HgRh2NiC (P4/mmm)

This crystal was modelled from MgRh2NiC (P4/mmm) by replacing Mg by Hg.

r2SCAN: meta-GGA DFT (our DFT code), gave the structure
HSE06: hybrid DFT (our DFT code), relaxed for itself
PBEsol: plane-wave DFT (our DFT code), relaxed for itself
PBEsol+SOC: plane-wave DFT (VASP), at the r2SCAN geometry

Computing times, on virtual CPUs of a shared AMD EPYC server
Method | k-points | One run
r2SCAN (our DFT code) | 10×10×11 | 41 s on 1 CPU
r2SCAN (VASP) | 10×10×11 | not given
PBEsol (our DFT code) | 10×10×11 | 30 s on 1 CPU
PBEsol+SOC (VASP) | 10×10×11 | not given
r2SCAN (our DFT code, second run) | 10×10×11 | 26 s on 1 CPU
MS1 (VASP) | 10×10×11 | not given
HSE06 (our DFT code) | 8×8×9 | 36 s on 4 CPUs
One run is the wall time to compute the 5-atom cell from scratch, at fixed geometry with those k-points, plus any analysis of its bands, orbitals and charges, which differs between methods.

The properties listed below are for a state with no moment on Ni. The formation energy's elemental references include diamond-cubic C. HSE06 tends to make a metal's bands too wide and its moments too large, so a GGA is often nearer to measurement. The density of states is a broadened average over interpolated bands, and can be 20% or more from the value at the Fermi level itself.

data_HgRh2NiC
_symmetry_space_group_name_H-M 'P4/mmm'
_symmetry_Int_Tables_number 123
_cell_length_a 4.087
_cell_length_b 4.087
_cell_length_c 3.879
_cell_angle_alpha 90
_cell_angle_beta 90
_cell_angle_gamma 90
loop_
_atom_site_label
_atom_site_fract_x
_atom_site_fract_y
_atom_site_fract_z
C1 0.5 0.5 0.5
Hg1 0 0 0
Ni1 0.5 0.5 0
Rh1 0 0.5 0.5

At 0 K, r2SCAN finds no imaginary vibration at the zone centre. In r2SCAN it is unstable against its elements.

Property | Method and value
Formation energy (eV/atom) | r2SCAN gives 0.046, HSE06 gives −0.032, PBEsol gives 0.028
Volume per atom (Å³) | r2SCAN gives 12.96, HSE06 gives 12.79, PBEsol gives 12.72
Bulk modulus (GPa) | HSE06 gives 228, PBEsol gives 235
Density of states at E_F (states/eV per atom) | r2SCAN gives 0.25, HSE06 gives 0.12, PBEsol gives 0.31, PBEsol+SOC gives 0.32
Shear modulus (GPa) | HSE06 gives 88, PBEsol gives 87
Debye temperature from elasticity (K) | HSE06 gives 381, PBEsol gives 378

It has no band gap in r2SCAN, and the states at the Fermi level are mainly Rh d and Ni d. It has none in HSE06 either. MS1 in the program VASP disagrees on the formation energy, giving 0.170 eV/atom.